Relaxed structures: Hf2MoPd

In Hf2MoPd, one Mo atom in 8 was replaced by W or Pb. All runs used one cell of 32 atoms, in which the atoms and the lattice relaxed.

Hf2MoPd (P4/mmm), relaxed in PBEsol:
{"group": "P4/mmm", "cell": {"a": 3.3, "c": 6.479}, "sites": [["Hf", "2g", 0, 0, 0.2414], ["Mo", "1c", 0.5, 0.5, 0], ["Pd", "1d", 0.5, 0.5, 0.5]]}

W substituting for Mo in Hf2MoPd (P4/mmm), 1 in 8, relaxed in r2SCAN:
{"group": "I4/mmm", "cell": {"a": 9.399, "c": 13.093}, "sites": [["Hf", "16n", 0, 0.2498, 0.3797], ["Hf", "16n", 0, 0.2505, 0.1207], ["Mo", "2b", 0, 0, 0.5], ["Mo", "4c", 0, 0.5, 0], ["Mo", "8h", 0.2496, 0.2496, 0], ["Pd", "4d", 0, 0.5, 0.25], ["Pd", "4e", 0, 0, 0.2499], ["Pd", "8f", 0.25, 0.25, 0.25], ["W", "2a", 0, 0, 0]]}

W substituting for Mo in Hf2MoPd (P4/mmm), 1 in 8, relaxed in PBEsol:
{"group": "I4/mmm", "cell": {"a": 9.334, "c": 12.971}, "sites": [["Hf", "16n", 0, 0.2498, 0.3794], ["Hf", "16n", 0, 0.2506, 0.121], ["Mo", "2b", 0, 0, 0.5], ["Mo", "4c", 0, 0.5, 0], ["Mo", "8h", 0.2496, 0.2496, 0], ["Pd", "4d", 0, 0.5, 0.25], ["Pd", "4e", 0, 0, 0.25], ["Pd", "8f", 0.25, 0.25, 0.25], ["W", "2a", 0, 0, 0]]}

Pb substituting for Mo in Hf2MoPd (P4/mmm), 1 in 8, relaxed in r2SCAN:
{"group": "I4/mmm", "cell": {"a": 9.458, "c": 13.117}, "sites": [["Hf", "16n", 0, 0.2477, 0.3805], ["Hf", "16n", 0, 0.2618, 0.1252], ["Mo", "2b", 0, 0, 0.5], ["Mo", "4c", 0, 0.5, 0], ["Mo", "8h", 0.2469, 0.2469, 0], ["Pb", "2a", 0, 0, 0], ["Pd", "4d", 0, 0.5, 0.25], ["Pd", "4e", 0, 0, 0.2506], ["Pd", "8f", 0.25, 0.25, 0.25]]}

Pb substituting for Mo in Hf2MoPd (P4/mmm), 1 in 8, relaxed in PBEsol:
{"group": "I4/mmm", "cell": {"a": 9.388, "c": 13.003}, "sites": [["Hf", "16n", 0, 0.2477, 0.3801], ["Hf", "16n", 0, 0.2617, 0.1254], ["Mo", "2b", 0, 0, 0.5], ["Mo", "4c", 0, 0.5, 0], ["Mo", "8h", 0.2474, 0.2474, 0], ["Pb", "2a", 0, 0, 0], ["Pd", "4d", 0, 0.5, 0.25], ["Pd", "4e", 0, 0, 0.2501], ["Pd", "8f", 0.25, 0.25, 0.25]]}
